Computed properties of HfVN2 (P-6)

This crystal was built from HfMoN2 (P-6; itself made from TaN by substitution) by replacing Mo by V.

r2SCAN: meta-GGA DFT (VASP), gave the structure
PET-OMat-S: machine-learned potential, relaxed for itself

Computing times, on virtual CPUs of a shared Intel Xeon server
Method | k-points | One run
r2SCAN (VASP) | 7×7×5 | not given
r2SCAN (GPAW) | 7×7×5 | 18 min on 8 CPUs
TPSS (VASP) | 7×7×5 | not given
PET-OMat-S | n/a | under 1 s on 1 CPU
One run is the wall time to compute the 12-atom cell from scratch, at fixed geometry with those k-points, plus any analysis of its bands, orbitals and charges, which differs between methods.

The density of states is a broadened average over interpolated bands, and can be 20% or more from the value at the Fermi level itself.

The crystal is hexagonal (P-6). Its primitive cell in extended XYZ format, in Å:
12
Lattice="5.1402 0 0 -2.5701 4.4516 0 0 0 5.723" pbc="T T T"
N 2.096 0.065 0
N 1.578 2.604 0
N 4.036 1.783 0
N 1.906 0.074 2.861
N 1.682 2.764 2.861
N 4.123 1.613 2.861
V 2.57 1.484 1.452
V 0 0 2.861
V 2.57 1.484 4.271
Hf 0 0 0
Hf 0 2.968 1.436
Hf 0 2.968 4.287

At 0 K, PET-OMat-S finds no imaginary vibration in a supercell of 48 atoms.

Property | Method and value
Formation energy (eV/atom) | r2SCAN gives −1.417, PET-OMat-S gives −1.235
Volume per atom (Å³) | r2SCAN gives 10.91, PET-OMat-S gives 11.00
Bulk modulus (GPa) | PET-OMat-S gives 247
Density of states within 0.4 eV of E_F (states/eV per atom) | r2SCAN gives 0.40

It has no band gap in r2SCAN, and the states at the Fermi level are mainly V d and Hf d.